Relaxed structures: Pb7S5Se2

One point defect at a time was put into Pb7S5Se2: S vacancy (site 3 of 3); Se vacancy; Pb vacancy (site 3 of 4). The perfect cell has 42 atoms. Its lattice was held, and the atoms relaxed.

A neutral S vacancy (site 3 of 3) in Pb7S5Se2 (R-3m), 42-atom cell, relaxed in r2SCAN:
{"group": "C2/m", "cell": {"a": 7.388, "b": 12.797, "c": 24.497, "beta": 95.77}, "sites": [["Pb", "2b", 0, 0.5, 0], ["Pb", "4g", 0, 0.1664, 0], ["Pb", "4i", 0.069, 0, 0.7075], ["Pb", "4i", 0.1508, 0.5, 0.4328], ["Pb", "4i", 0.2175, 0, 0.1514], ["Pb", "8j", 0.0692, 0.3333, 0.708], ["Pb", "8j", 0.141, 0.1635, 0.4327], ["Pb", "8j", 0.2171, 0.3332, 0.1513], ["S", "4h", 0, 0.3337, 0.5], ["S", "4i", 0.0727, 0.5, 0.2219], ["S", "4i", 0.2111, 0.5, 0.6367], ["S", "8j", 0.0745, 0.1672, 0.2219], ["S", "8j", 0.2131, 0.1674, 0.637], ["Se", "4i", 0.1416, 0, 0.9245], ["Se", "8j", 0.1414, 0.3333, 0.9242]]}

A neutral S vacancy (site 3 of 3) in Pb7S5Se2 (R-3m), 42-atom cell, relaxed in PBEsol:
{"group": "C2/m", "cell": {"a": 7.297, "b": 12.639, "c": 24.202, "beta": 95.77}, "sites": [["Pb", "2b", 0, 0.5, 0], ["Pb", "4g", 0, 0.1665, 0], ["Pb", "4i", 0.0689, 0, 0.7073], ["Pb", "4i", 0.1508, 0.5, 0.4329], ["Pb", "4i", 0.2175, 0, 0.1517], ["Pb", "8j", 0.0693, 0.3334, 0.7079], ["Pb", "8j", 0.141, 0.1637, 0.4328], ["Pb", "8j", 0.2171, 0.3333, 0.1516], ["S", "4h", 0, 0.3337, 0.5], ["S", "4i", 0.0731, 0.5, 0.2223], ["S", "4i", 0.2099, 0.5, 0.6363], ["S", "8j", 0.0743, 0.1669, 0.2221], ["S", "8j", 0.2136, 0.1678, 0.6367], ["Se", "4i", 0.1417, 0, 0.9243], ["Se", "8j", 0.1413, 0.3332, 0.9241]]}

A neutral Se vacancy in Pb7S5Se2 (R-3m), 42-atom cell, relaxed in r2SCAN:
41
Lattice="0 7.3881 0 6.3983 -3.694 0 -2.1328 -1.2313 -24.3727" pbc="T T T"
Se 4.324 -2.429 -22.641
Se 2.131 1.16 -22.633
Se -0.063 4.959 -22.633
Pb 0.001 0 -20.735
Pb 4.266 0.001 -20.735
Pb 2.132 3.694 -20.711
S 2.126 -1.266 -19.074
S 0.035 2.483 -19.076
S 4.232 2.474 -19.074
Pb 4.264 -2.464 -17.292
Pb 2.136 1.238 -17.294
Pb 0.008 4.925 -17.294
S 2.139 3.698 -15.655
S -0.007 0.002 -15.63
S 4.263 -0.007 -15.63
Pb 2.147 -1.228 -13.859
Pb -0.014 2.454 -13.858
Pb 4.276 2.474 -13.859
S 4.272 -2.459 -12.237
S 2.132 1.223 -12.181
S -0.007 4.929 -12.181
Pb 0.012 -0.004 -10.425
Pb 4.268 0.012 -10.425
Pb 2.124 3.689 -10.421
S 2.075 -1.204 -8.761
S 4.261 2.399 -8.761
S 0.062 2.499 -8.761
Pb 4.265 -2.463 -7.002
Pb 2.133 1.233 -6.993
Pb 0.002 4.925 -6.993
S 4.264 -0.065 -5.337
S -0.057 0.032 -5.337
S 2.195 3.73 -5.342
Pb 2.357 -1.36 -3.575
Pb -0.232 2.329 -3.569
Pb 4.267 2.721 -3.575
Se 2.128 1.232 -1.849
Se -0.001 4.921 -1.849
Pb 0.037 -0.022 -0.061
Pb 4.265 0.044 -0.061
Pb 2.093 3.671 -0.059

A neutral Se vacancy in Pb7S5Se2 (R-3m), 42-atom cell, relaxed in PBEsol:
41
Lattice="0 7.2974 0 6.3197 -3.6487 0 -2.1066 -1.2162 -24.0791" pbc="T T T"
Se 4.251 -2.411 -22.359
Se 2.104 1.171 -22.352
Se -0.04 4.885 -22.352
Pb 0.001 0.001 -20.48
Pb 4.214 0 -20.48
Pb 2.11 3.651 -20.539
S 2.107 -1.22 -18.826
S -0.002 2.431 -18.828
S 4.21 2.434 -18.826
Pb 4.215 -2.431 -17.112
Pb 2.108 1.217 -17.113
Pb 0.002 4.865 -17.113
S 0.002 -0.003 -15.429
S 4.212 0.003 -15.429
S 2.103 3.647 -15.428
Pb 2.107 -1.217 -13.72
Pb 0.001 2.433 -13.719
Pb 4.213 2.433 -13.72
S 4.216 -2.431 -12.027
S 2.107 1.212 -12.03
S -0.003 4.867 -12.03
Pb 0 0 -10.325
Pb 4.213 0 -10.325
Pb 2.104 3.647 -10.324
S 2.113 -1.221 -8.629
S -0.003 2.431 -8.627
S 4.212 2.441 -8.629
Pb 4.211 -2.434 -6.925
Pb 2.105 1.217 -6.936
Pb 0 4.864 -6.936
S 0.04 -0.022 -5.229
S 4.214 0.045 -5.229
S 2.07 3.627 -5.223
Pb 2.185 -1.26 -3.545
Pb -0.082 2.385 -3.543
Pb 4.214 2.522 -3.545
Se 2.104 1.22 -1.813
Se 0.002 4.86 -1.813
Pb 6.246 -3.608 -0.073
Pb 4.212 -0.084 -0.073
Pb 2.185 3.694 -0.076

A neutral Pb vacancy (site 3 of 4) in Pb7S5Se2 (R-3m), 42-atom cell, relaxed in r2SCAN:
41
Lattice="0 7.3881 0 6.3983 -3.694 0 -2.1328 -1.2313 -24.3727" pbc="T T T"
Pb 2.137 -1.228 -24.312
Pb 0.006 2.466 -24.314
Pb -2.128 6.159 -24.312
Se 4.273 -2.458 -22.667
Se 2.135 1.235 -22.535
Se 0.005 4.925 -22.535
Pb -0.016 0.011 -20.587
Pb 4.267 -0.019 -20.587
Pb 2.153 3.706 -20.58
S 2.024 -1.16 -19.055
S 4.273 2.332 -19.055
S 0.112 2.527 -19.069
Pb 2.135 1.219 -17.29
Pb -0.009 4.933 -17.29
S 0.11 -0.075 -15.568
S 4.256 0.133 -15.568
S 2.013 3.625 -15.557
Pb 2.136 -1.244 -14.009
Pb -0.017 2.453 -14.014
Pb 4.256 2.472 -14.009
S 2.127 1.233 -12.199
S -0.002 4.919 -12.199
S 4.258 -2.467 -12.06
Pb -0.014 0.003 -10.543
Pb 4.261 -0.013 -10.543
Pb 2.138 3.697 -10.541
S 2.145 -1.24 -8.75
S -0.017 2.453 -8.751
S 4.264 2.478 -8.75
Pb 4.271 -2.46 -7.095
Pb 2.132 1.231 -7.088
Pb -0.001 4.925 -7.088
S 0.004 0.001 -5.36
S 4.269 0.003 -5.36
S 2.128 3.691 -5.361
Pb 2.14 -1.226 -3.649
Pb 0.003 2.464 -3.639
Pb 4.274 2.466 -3.649
Se 4.279 -2.455 -1.849
Se 2.127 1.238 -1.848
Se 0.003 4.917 -1.848

A neutral Pb vacancy (site 3 of 4) in Pb7S5Se2 (R-3m), 42-atom cell, relaxed in PBEsol:
41
Lattice="0 7.2974 0 6.3197 -3.6487 0 -2.1066 -1.2162 -24.0791" pbc="T T T"
Pb 2.109 -1.211 -24.017
Pb 0.009 2.438 -24.019
Pb -2.101 6.081 -24.017
Se 4.222 -2.427 -22.354
Se 2.109 1.221 -22.241
Se 0.005 4.865 -22.241
Pb -0.022 0.015 -20.339
Pb 4.215 -0.027 -20.339
Pb 2.139 3.667 -20.333
S 2.01 -1.152 -18.805
S 4.22 2.316 -18.805
S 0.106 2.493 -18.819
Pb 2.109 1.208 -17.082
Pb -0.006 4.871 -17.082
S 0.093 -0.064 -15.389
S 4.204 0.112 -15.389
S 2.001 3.588 -15.378
Pb 2.121 -1.232 -13.836
Pb -0.029 2.416 -13.841
Pb 4.207 2.453 -13.836
S 2.099 1.217 -12.061
S -0.003 4.858 -12.061
S 4.205 -2.437 -11.955
Pb -0.008 -0.002 -10.419
Pb 4.208 -0.006 -10.419
Pb 2.105 3.648 -10.418
S 2.109 -1.221 -8.663
S -0.009 2.428 -8.663
S 4.21 2.437 -8.663
Pb 4.218 -2.43 -7.013
Pb 2.104 1.215 -7.008
Pb -0.003 4.863 -7.008
S -0.001 0.007 -5.302
S 4.218 -0.005 -5.302
S 2.105 3.648 -5.303
Pb 2.114 -1.211 -3.61
Pb 0.001 2.433 -3.602
Pb 4.221 2.436 -3.61
Se 4.222 -2.428 -1.817
Se 2.106 1.22 -1.813
Se 0.003 4.862 -1.813
